Relaxed structures: La2TiO5

Biaxial strain was applied to La2TiO5 in the (010) plane. Positive strain is tensile. The atoms and the rest of the lattice relaxed, so that the only stress is the imposed one.

La2TiO5 (Pnma), relaxed in PBEsol (Quantum ESPRESSO):
{"group": "Pnma", "cell": {"a": 10.945, "b": 3.895, "c": 11.332}, "sites": [["La", "4c", 0.096, 0.75, 0.2163], ["La", "4c", 0.1361, 0.75, 0.5611], ["O", "4c", 0.0086, 0.25, 0.6014], ["O", "4c", 0.0383, 0.75, 0.8286], ["O", "4c", 0.2184, 0.25, 0.2288], ["O", "4c", 0.2264, 0.75, 0.0349], ["O", "4c", 0.2402, 0.25, 0.876], ["Ti", "4c", 0.1941, 0.75, 0.8722]]}

La2TiO5 (Pnma), -2% biaxial strain in the (010) plane, relaxed in r2SCAN (VASP):
{"group": "Pnma", "cell": {"a": 10.809, "b": 3.994, "c": 11.208}, "sites": [["La", "4c", 0.0931, 0.75, 0.2145], ["La", "4c", 0.1358, 0.75, 0.5632], ["O", "4c", 0.0091, 0.25, 0.6006], ["O", "4c", 0.0381, 0.75, 0.8254], ["O", "4c", 0.2137, 0.25, 0.2306], ["O", "4c", 0.2279, 0.75, 0.0364], ["O", "4c", 0.2342, 0.25, 0.876], ["Ti", "4c", 0.1951, 0.75, 0.8725]]}

La2TiO5 (Pnma), -2% biaxial strain in the (010) plane, relaxed in PBEsol (Quantum ESPRESSO):
{"group": "Pnma", "cell": {"a": 10.727, "b": 3.964, "c": 11.105}, "sites": [["La", "4c", 0.0923, 0.75, 0.215], ["La", "4c", 0.1358, 0.75, 0.5636], ["O", "4c", 0.0097, 0.25, 0.5998], ["O", "4c", 0.0399, 0.75, 0.8223], ["O", "4c", 0.2119, 0.25, 0.2294], ["O", "4c", 0.2275, 0.75, 0.0369], ["O", "4c", 0.2368, 0.25, 0.8755], ["Ti", "4c", 0.1967, 0.75, 0.8718]]}

La2TiO5 (Pnma), -1% biaxial strain in the (010) plane, relaxed in r2SCAN (VASP):
{"group": "Pnma", "cell": {"a": 10.919, "b": 3.959, "c": 11.322}, "sites": [["La", "4c", 0.0949, 0.75, 0.2151], ["La", "4c", 0.136, 0.75, 0.562], ["O", "4c", 0.0087, 0.25, 0.6014], ["O", "4c", 0.0375, 0.75, 0.8282], ["O", "4c", 0.2168, 0.25, 0.2302], ["O", "4c", 0.2273, 0.75, 0.0353], ["O", "4c", 0.2361, 0.25, 0.8762], ["Ti", "4c", 0.194, 0.75, 0.8726]]}

La2TiO5 (Pnma), -1% biaxial strain in the (010) plane, relaxed in PBEsol (Quantum ESPRESSO):
{"group": "Pnma", "cell": {"a": 10.836, "b": 3.929, "c": 11.218}, "sites": [["La", "4c", 0.0944, 0.75, 0.2157], ["La", "4c", 0.136, 0.75, 0.5623], ["O", "4c", 0.0091, 0.25, 0.6006], ["O", "4c", 0.0387, 0.75, 0.826], ["O", "4c", 0.2155, 0.25, 0.2292], ["O", "4c", 0.227, 0.75, 0.0359], ["O", "4c", 0.2384, 0.25, 0.8758], ["Ti", "4c", 0.1951, 0.75, 0.8721]]}

La2TiO5 (Pnma), +1% biaxial strain in the (010) plane, relaxed in r2SCAN (VASP):
{"group": "Pnma", "cell": {"a": 11.139, "b": 3.892, "c": 11.551}, "sites": [["La", "4c", 0.0974, 0.75, 0.2164], ["La", "4c", 0.1364, 0.75, 0.56], ["O", "4c", 0.008, 0.25, 0.6025], ["O", "4c", 0.0377, 0.75, 0.8319], ["O", "4c", 0.2215, 0.25, 0.2293], ["O", "4c", 0.2259, 0.75, 0.0332], ["O", "4c", 0.2402, 0.25, 0.8762], ["Ti", "4c", 0.1927, 0.75, 0.8725]]}

La2TiO5 (Pnma), +1% biaxial strain in the (010) plane, relaxed in PBEsol (Quantum ESPRESSO):
{"group": "Pnma", "cell": {"a": 11.055, "b": 3.862, "c": 11.445}, "sites": [["La", "4c", 0.0971, 0.75, 0.2169], ["La", "4c", 0.1363, 0.75, 0.5601], ["O", "4c", 0.0082, 0.25, 0.6019], ["O", "4c", 0.0384, 0.75, 0.8304], ["O", "4c", 0.2206, 0.25, 0.2284], ["O", "4c", 0.2259, 0.75, 0.0337], ["O", "4c", 0.2422, 0.25, 0.8759], ["Ti", "4c", 0.1934, 0.75, 0.8721]]}

La2TiO5 (Pnma), +2% biaxial strain in the (010) plane, relaxed in r2SCAN (VASP):
{"group": "Pnma", "cell": {"a": 11.25, "b": 3.861, "c": 11.665}, "sites": [["La", "4c", 0.0979, 0.75, 0.217], ["La", "4c", 0.1366, 0.75, 0.5593], ["O", "4c", 0.0078, 0.25, 0.6029], ["O", "4c", 0.0388, 0.75, 0.8326], ["O", "4c", 0.2228, 0.25, 0.2289], ["O", "4c", 0.2253, 0.75, 0.0321], ["O", "4c", 0.2425, 0.25, 0.876], ["Ti", "4c", 0.1927, 0.75, 0.8723]]}

La2TiO5 (Pnma), +2% biaxial strain in the (010) plane, relaxed in PBEsol (Quantum ESPRESSO):
{"group": "Pnma", "cell": {"a": 11.164, "b": 3.831, "c": 11.558}, "sites": [["La", "4c", 0.0978, 0.75, 0.2175], ["La", "4c", 0.1365, 0.75, 0.5591], ["O", "4c", 0.0079, 0.25, 0.6024], ["O", "4c", 0.0391, 0.75, 0.8316], ["O", "4c", 0.2222, 0.25, 0.2279], ["O", "4c", 0.2254, 0.75, 0.0324], ["O", "4c", 0.2443, 0.25, 0.8757], ["Ti", "4c", 0.1932, 0.75, 0.8719]]}

La2TiO5 (Pnma), +2% biaxial strain in the (010) plane, other dimensions held, relaxed in r2SCAN (VASP):
{"group": "Pnma", "cell": {"a": 11.25, "b": 3.925, "c": 11.665}, "sites": [["La", "4c", 0.0972, 0.75, 0.2181], ["La", "4c", 0.137, 0.75, 0.5585], ["O", "4c", 0.0078, 0.25, 0.6022], ["O", "4c", 0.0404, 0.75, 0.8301], ["O", "4c", 0.2198, 0.25, 0.2292], ["O", "4c", 0.2272, 0.75, 0.0309], ["O", "4c", 0.2417, 0.25, 0.875], ["Ti", "4c", 0.1939, 0.75, 0.8712]]}

La2TiO5 (Pnma), +2% biaxial strain in the (010) plane, other dimensions held, relaxed in PBEsol (Quantum ESPRESSO):
{"group": "Pnma", "cell": {"a": 11.164, "b": 3.895, "c": 11.558}, "sites": [["La", "4c", 0.0971, 0.75, 0.2185], ["La", "4c", 0.1369, 0.75, 0.5585], ["O", "4c", 0.008, 0.25, 0.6016], ["O", "4c", 0.0409, 0.75, 0.8289], ["O", "4c", 0.219, 0.25, 0.2282], ["O", "4c", 0.2273, 0.75, 0.0313], ["O", "4c", 0.2436, 0.25, 0.8747], ["Ti", "4c", 0.1946, 0.75, 0.8708]]}
